Computed properties of ScAlGa2N4 (Pm)

ScAlGa2N4 was derived from InGaN2 (Pmn21; itself made from GaN by substitution) by replacing 50% of the In by Al in an ordered pattern, then replacing In by Sc.

How was it computed?
We optimised the atoms and lattice with plane-wave PBE, keeping the symmetry. We then ran the hybrid HSE06+D3(BJ)-ATM on the result. For comparison we relaxed it with the machine-learned potential PET-OMat-S+D3(BJ).

Computing times, on virtual CPUs of a shared Intel Xeon (Granite Rapids) server
Method | k-points | One run
PBE | 5×8×5 | 52 s on 1 CPU
r2SCAN+D3(BJ) | 5×8×5 | 76 s on 1 CPU
HSE06+D3(BJ)-ATM | 3×5×3 | 3.5 min on 1 CPU
PET-OMat-S+D3(BJ) | n/a | under 1 s on 1 CPU
One run is the wall time to compute the 8-atom cell from scratch, at fixed geometry with those k-points, plus any analysis of its bands, orbitals and charges, which differs between methods.

Where are the atoms?
The crystal is monoclinic, Pm (No. 6), with a = 5.247 Å, b = 3.267 Å, c = 5.675 Å, β = 90.4°. Its sites are N 1b (0.361, 1/2, 0.403), 1a (0.900, 0, 0.575), 1a (0.374, 0, 0.930), 1b (0.876, 1/2, 0.090); Ga 1a (0.998, 0, 0.921), 1b (0.497, 1/2, 0.086); Al 1b (0.001, 1/2, 0.413); Sc 1a (0.493, 0, 0.581).

What does the calculation predict?
Property | Method and value
Band gap (eV) | PBE gives 2.61, HSE06+D3(BJ)-ATM gives 3.80
Formation energy (eV/atom) | PBE gives −0.921, PET-OMat-S+D3(BJ) gives −1.089
Volume per atom (Å³) | PBE gives 12.16, PET-OMat-S+D3(BJ) gives 11.91
Mean static permittivity | PBE gives 11.3
Bulk modulus (GPa) | PBE gives 164, PET-OMat-S+D3(BJ) gives 169
Harmonic-mean electron mass (m_e) | PBE gives 0.270

In PBE the gap is direct; the valence edge is mainly N p; the conduction edge is mainly N s and Ga s.

What is known of its stability?
At 0 K, PBE finds no imaginary vibration at the zone centre.